Relaxed structures: HfZrS4

One point defect at a time was put into HfZrS4: Zr vacancy; S interstitial. The perfect cell has 36 atoms. Its lattice was held, and the atoms relaxed.

HfZrS4 (C2/c), relaxed in r2SCAN+D3(BJ):
{"group": "C2/c", "cell": {"a": 11.721, "b": 7.301, "c": 6.321, "beta": 90.0}, "sites": [["Hf", "4e", 0, 0.3754, 0.25], ["S", "8f", 0.1225, 0.3771, 0.9184], ["S", "8f", 0.1229, 0.1271, 0.4149], ["Zr", "4e", 0, 0.1254, 0.75]]}

HfZrS4 (C2/c), relaxed in rVV10:
{"group": "C2/c", "cell": {"a": 11.681, "b": 7.371, "c": 6.382, "beta": 90.0}, "sites": [["Hf", "4e", 0, 0.3753, 0.25], ["S", "8f", 0.1246, 0.3768, 0.9182], ["S", "8f", 0.1249, 0.1268, 0.4152], ["Zr", "4e", 0, 0.1253, 0.75]]}

A neutral Zr vacancy in HfZrS4 (C2/c), 36-atom cell, spin-polarized, relaxed in r2SCAN+D3(BJ):
35
Lattice="-5.8603 -3.6505 6.3213 5.8608 -3.6505 6.3214 0.0003 7.301 6.3213" pbc="T T T"
S 1.435 -0.912 3.709
Zr -0.033 0.95 4.713
Hf 0.144 4.618 4.71
S -1.465 -0.942 5.755
S -1.396 2.805 5.79
S -4.534 -2.69 6.839
S 1.452 -2.713 6.833
S 1.419 0.915 6.848
S 1.495 4.555 6.877
Zr -0.005 6.431 7.814
Zr -0.05 -0.903 7.89
Hf 0.024 2.761 7.882
S -1.503 -2.749 8.882
S 4.348 -2.737 8.957
S -1.419 0.947 8.953
S 4.495 1.06 8.998
S -1.44 4.529 8.956
S -4.443 -0.967 9.925
S -4.171 2.505 9.927
S 1.355 -1.057 10.03
S 1.458 2.768 9.985
S 0.845 -5.062 10.066
Zr 0.071 0.873 11.046
Hf 0.003 4.609 10.977
Hf -0.284 -2.771 11.136
S -1.442 2.716 12.082
S 4.53 2.719 12.078
S -1.416 -0.832 12.231
S -1.672 -4.381 12.28
S 1.398 -2.839 13.028
S 1.519 1.003 13.129
Hf -0.003 2.834 14.045
Hf -0.136 -4.573 14.167
Zr 0.272 -0.937 14.307
S -0.84 1.154 15.768

A neutral Zr vacancy in HfZrS4 (C2/c), 36-atom cell, spin-polarized, relaxed in rVV10:
35
Lattice="-5.8403 -3.6853 6.3817 5.8408 -3.6853 6.3818 0.0003 7.3707 6.3818" pbc="T T T"
S 1.454 -0.921 3.738
Hf 0.005 -2.709 4.691
Zr -0.029 0.962 4.753
Hf 0.117 4.666 4.755
S -1.481 -0.95 5.811
S -1.423 2.812 5.85
S -4.469 -2.705 6.92
S 1.471 -2.741 6.905
S 1.439 0.921 6.911
S 1.509 4.604 6.936
Zr -0.003 6.506 7.862
Zr -0.048 -0.91 7.964
Hf 0.025 2.789 7.955
S -1.518 -2.769 8.971
S 4.315 -2.76 9.038
S -1.435 0.954 9.04
S -1.456 4.577 9.04
S 4.448 1.066 9.072
S -4.403 -0.97 10.036
S -4.148 2.533 10.027
S 1.38 -1.059 10.123
S 1.48 2.791 10.08
S 0.866 -5.117 10.168
Hf -0.276 -2.789 11.243
Zr 0.075 0.882 11.151
S -1.46 2.736 12.2
S 4.453 2.715 12.203
S -1.435 -0.84 12.343
S -1.678 -4.427 12.395
S 1.428 -2.852 13.155
S 1.533 1.006 13.258
Hf -0.006 2.86 14.179
Hf -0.114 -4.626 14.297
Zr 0.264 -0.95 14.446
S -0.863 1.164 15.93

A neutral S interstitial in HfZrS4 (C2/c), 36-atom cell, relaxed in r2SCAN+D3(BJ):
37
Lattice="-5.8603 -3.6505 6.3213 5.8608 -3.6505 6.3214 0.0003 7.301 6.3213" pbc="T T T"
Zr 0.274 -0.764 1.52
S 1.477 -0.901 3.798
Zr -0.081 0.918 4.782
Hf -0.153 4.582 4.797
S -1.443 -0.966 5.812
S -1.538 2.737 5.853
S -4.082 -3.346 6.021
S 1.5 -2.738 6.821
S 1.411 0.95 6.848
S 1.409 4.466 6.805
S -4.1 -2.291 7.778
Hf 0.128 -4.537 7.856
Zr 0.052 -0.915 7.899
Hf -0.067 2.774 7.927
S 4.395 -2.784 8.932
S -1.359 4.647 8.949
S -1.323 -2.788 8.961
S -1.437 0.883 8.957
S 4.26 0.992 9.027
S -4.558 2.656 9.942
S 1.419 -4.616 10.016
S 1.496 -0.951 10.022
S 1.453 2.752 9.961
S -4.567 -0.823 10.098
Zr 0.045 0.904 11.031
Hf 0.029 4.572 11.013
Hf 0.061 -2.751 11.059
S -1.448 -0.948 12.02
S -1.443 -4.563 12.14
S -1.317 2.722 12.116
S 4.379 2.78 12.224
S 1.354 -2.771 13.212
S 1.473 0.867 13.172
Zr -0.066 -0.896 14.16
Hf -0.263 -4.446 14.337
S -1.511 0.966 15.113
Zr -0.241 0.902 17.231

A neutral S interstitial in HfZrS4 (C2/c), 36-atom cell, relaxed in rVV10:
37
Lattice="-5.8403 -3.6853 6.3817 5.8408 -3.6853 6.3818 0.0003 7.3707 6.3818" pbc="T T T"
Zr 0.263 -0.768 1.533
S 1.493 -0.911 3.829
Zr -0.078 0.928 4.832
Hf -0.148 4.626 4.839
S -1.459 -0.97 5.868
S -1.556 2.761 5.907
S -4.059 -3.377 6.075
S 1.523 -2.76 6.886
S 1.43 0.956 6.914
S 1.425 4.512 6.879
Hf 0.148 -4.579 7.932
S -4.074 -2.308 7.858
Zr 0.054 -0.922 7.974
Hf -0.074 2.803 8.004
S -1.326 -2.817 9.048
S 4.348 -2.811 9.026
S -1.46 0.886 9.043
S -1.39 4.686 9.038
S 4.222 1.008 9.114
S -4.515 2.681 10.032
S 1.441 -4.667 10.117
S 1.517 -0.953 10.117
S 1.467 2.775 10.056
S -4.526 -0.832 10.201
Zr 0.037 0.912 11.134
Hf 0.028 4.617 11.114
Hf 0.074 -2.773 11.166
S -1.464 -0.959 12.139
S -1.324 2.743 12.237
S -1.466 -4.606 12.251
S 4.334 2.805 12.336
S 1.375 -2.802 13.34
S 1.498 0.871 13.292
Zr -0.053 -0.901 14.291
Hf -0.285 -4.489 14.472
S -1.528 0.969 15.252
Zr -0.261 0.911 17.39
